Relaxed structures: In2PAs

Films of In2PAs with (010) faces were cut to different thicknesses. Each has the bulk's composition, and bare surfaces. Indices refer to the conventional cell of the ordered crystal (Pmc21). On the hexagonal axes of the simpler crystal in which P and As aren't told apart, (010) is of the type {10-10}. The in-plane lattice was held at the bulk's, and all atoms relaxed.

The (010) surface of In2PAs (Pmc21), 7.3 Å film, relaxed in HSE06 (VASP):
8
Lattice="6.9483 0 0 0 4.2371 0 0 0 17.8492" pbc="T T F"
As 6.101 2.119 6.169
In 3.717 2.119 7.092
In 6.801 0 7.573
P 2.488 0 7.776
P 5.963 0 10.074
In 3.327 0 10.276
In 0.243 2.119 10.757
As 2.627 2.119 11.68

The (010) surface of In2PAs (Pmc21), 7.3 Å film, relaxed in PBEsol (Quantum ESPRESSO):
8
Lattice="6.9248 0 0 0 4.2204 0 0 0 17.8492" pbc="T T F"
As 6.093 2.11 6.171
In 3.715 2.11 7.116
In 6.767 0 7.6
P 2.467 0 7.772
P 5.93 0 10.077
In 3.305 0 10.25
In 0.253 2.11 10.733
As 2.631 2.11 11.679

The (010) surface of In2PAs (Pmc21), 7.3 Å film, relaxed in r2SCAN (VASP):
8
Lattice="6.9613 0 0 0 4.2382 0 0 0 17.8492" pbc="T T F"
As 6.114 2.119 6.168
In 3.725 2.119 7.087
In 6.815 0 7.576
P 2.49 0 7.77
P 5.971 0 10.079
In 3.335 0 10.273
In 0.244 2.119 10.762
As 2.633 2.119 11.681

The (010) surface of In2PAs (Pmc21), 14.6 Å film, relaxed in HSE06 (VASP):
16
Lattice="6.9483 0 0 0 4.2371 0 0 0 25.1433" pbc="T T F"
As 6.183 2.119 6.17
In 3.787 2.119 7.031
In 6.847 0 7.602
P 2.539 0 7.709
In 3.461 0 10.14
P 6.031 0 10.064
In 6.835 2.119 11.256
As 2.533 2.119 11.374
As 6.007 2.119 13.769
In 3.361 2.119 13.887
In 6.935 0 15.003
P 2.556 0 15.079
P 6.013 0 17.434
In 3.373 0 17.542
In 0.313 2.119 18.112
As 2.709 2.119 18.973

The (010) surface of In2PAs (Pmc21), 14.6 Å film, relaxed in PBEsol (Quantum ESPRESSO):
16
Lattice="6.9248 0 0 0 4.2204 0 0 0 25.1433" pbc="T T F"
As 6.176 2.11 6.179
In 3.788 2.11 7.071
In 6.822 0 7.628
P 2.521 0 7.72
In 3.445 0 10.137
P 6.006 0 10.071
In 6.807 2.11 11.257
As 2.521 2.11 11.379
As 5.983 2.11 13.764
In 3.345 2.11 13.886
In 6.908 0 15.006
P 2.543 0 15.072
P 5.984 0 17.423
In 3.359 0 17.515
In 0.326 2.11 18.072
As 2.714 2.11 18.965

The (010) surface of In2PAs (Pmc21), 14.6 Å film, relaxed in r2SCAN (VASP):
16
Lattice="6.9613 0 0 0 4.2382 0 0 0 25.1433" pbc="T T F"
As 6.197 2.119 6.162
In 3.797 2.119 7.023
In 6.864 0 7.598
P 2.542 0 7.699
In 3.466 0 10.134
P 6.039 0 10.062
In 6.847 2.119 11.256
As 2.535 2.119 11.372
As 6.015 2.119 13.771
In 3.367 2.119 13.888
In 6.946 0 15.01
P 2.558 0 15.082
P 6.022 0 17.444
In 3.383 0 17.545
In 0.317 2.119 18.12
As 2.717 2.119 18.981

The (010) surface of In2PAs (Pmc21), 21.9 Å film, relaxed in HSE06 (VASP):
24
Lattice="6.9483 0 0 0 4.2371 0 0 0 32.4373" pbc="T T F"
As 6.206 2.119 6.152
In 3.808 2.119 7.006
In 6.866 0 7.586
P 2.559 0 7.681
P 6.052 0 10.049
In 3.482 0 10.111
In 6.848 2.119 11.25
As 2.549 2.119 11.34
In 3.401 2.119 13.838
As 6.041 2.119 13.766
P 2.566 0 15.02
In 6.947 0 15.026
In 3.473 0 17.411
P 6.04 0 17.418
In 6.875 2.119 18.599
As 2.566 2.119 18.671
As 6.023 2.119 21.097
In 3.374 2.119 21.187
In 0.008 0 22.326
P 2.577 0 22.388
P 6.033 0 24.756
In 3.392 0 24.851
In 0.334 2.119 25.431
As 2.732 2.119 26.285

The (010) surface of In2PAs (Pmc21), 21.9 Å film, relaxed in PBEsol (Quantum ESPRESSO):
24
Lattice="6.9248 0 0 0 4.2204 0 0 0 32.4373" pbc="T T F"
As 6.199 2.11 6.17
In 3.809 2.11 7.055
In 6.842 0 7.62
P 2.542 0 7.703
In 3.468 0 10.119
P 6.028 0 10.064
In 6.82 2.11 11.259
As 2.537 2.11 11.356
In 3.386 2.11 13.849
As 6.018 2.11 13.771
In -0.001 0 15.033
P 2.555 0 15.024
In 3.462 0 17.405
P 6.017 0 17.413
In 6.848 2.11 18.588
As 2.556 2.11 18.667
As 5.999 2.11 21.081
In 3.358 2.11 21.178
In 0.006 0 22.319
P 2.566 0 22.373
P 6.005 0 24.734
In 3.38 0 24.817
In 0.347 2.11 25.382
As 2.737 2.11 26.268

The (010) surface of In2PAs (Pmc21), 21.9 Å film, relaxed in r2SCAN (VASP):
24
Lattice="6.9613 0 0 0 4.2382 0 0 0 32.4373" pbc="T T F"
As 6.221 2.119 6.145
In 3.819 2.119 6.998
In 6.884 0 7.582
P 2.563 0 7.672
P 6.061 0 10.045
In 3.49 0 10.103
In 6.861 2.119 11.247
As 2.551 2.119 11.336
In 3.406 2.119 13.836
As 6.049 2.119 13.764
P 2.567 0 15.018
In 6.959 0 15.027
In 3.479 0 17.411
P 6.048 0 17.419
In 6.887 2.119 18.601
As 2.568 2.119 18.673
As 6.032 2.119 21.101
In 3.38 2.119 21.19
In 0.009 0 22.334
P 2.581 0 22.392
P 6.043 0 24.765
In 3.403 0 24.855
In 0.338 2.119 25.439
As 2.74 2.119 26.293
